Crystal record: Be2Ge2PBiAs2 (C2)

Be2Ge2PBiAs2 was built from Be2Ge2PAs3 (C2) by replacing 33.3% of the As by Bi in an ordered pattern.

We optimised the atoms and lattice with plane-wave r2SCAN in our DFT code, keeping the symmetry. For comparison we relaxed it with the hybrid HSE06 (our DFT code) and PBEsol (our DFT code).

Computing times, on virtual CPUs of a shared AMD EPYC server
Method | k-points | One run
r2SCAN (our DFT code) | 8×8×8 | 4.1 min on 1 CPU
r2SCAN (GPAW) | 8×8×8 | not given
PBEsol (our DFT code) | 8×8×8 | 2.2 min on 1 CPU
SCAN+rVV10 (VASP) | 8×8×8 | not given
r2SCAN+D3(BJ) (our DFT code) | 8×8×8 | 2.2 min on 1 CPU
SCAN0 (VASP) | 3×3×3 | not given
HSE06 (our DFT code) | 8×8×8 | 83 s on 12 CPUs
One run is the wall time to compute the 8-atom cell from scratch, at fixed geometry with those k-points, plus any analysis of its bands, orbitals and charges, which differs between methods. Semilocal runs correct the energies, forces and stresses of SCAN0 (VASP) for a coarse k-mesh, and a single run's time leaves them out.

Spin-orbit coupling is left out of the properties listed below, though the crystal holds Bi. The formation energy's elemental references include orthorhombic P.

The crystal is monoclinic (C2). Its primitive cell in fractional coordinates:
a, b, c = 6.745, 6.745, 5.52 Å; α, β, γ = 114.1°, 114.1°, 48.25°
Be 0.1135 0.1487 0.8481
Be 0.8513 0.8865 0.1519
P 0.787 0.213 0.5
Ge 0.6591 0.5945 0.395
Ge 0.4055 0.3409 0.605
Bi 0.2187 0.7813 0
As 0.0108 0.49 0.2247
As 0.51 0.9892 0.7753

Band gap (eV): r2SCAN gives 0.41, HSE06 gives 0.76, PBEsol gives 0.09
Formation energy (eV/atom): r2SCAN gives −0.116, HSE06 gives −0.127, PBEsol gives −0.055
Volume per atom (Å³): r2SCAN gives 20.94, HSE06 gives 20.81, PBEsol gives 20.66
Harmonic-mean electron mass (m_e): r2SCAN gives 0.358, HSE06 gives 0.379

In r2SCAN the gap is indirect; the valence edge is mainly Bi p and As p; the conduction edge is mainly As p and Ge s. SCAN0 typically makes a semiconductor's gap 0.7 eV too wide. The hybrid SCAN0 in the program VASP disagrees on the band gap, giving 1.50 eV.

At 0 K, r2SCAN finds no imaginary vibration at the zone centre. Its r2SCAN energy of mixing from Be2Ge2PAs3 and Be2Ge2PBi3 in the C2 structure is +25 meV/atom.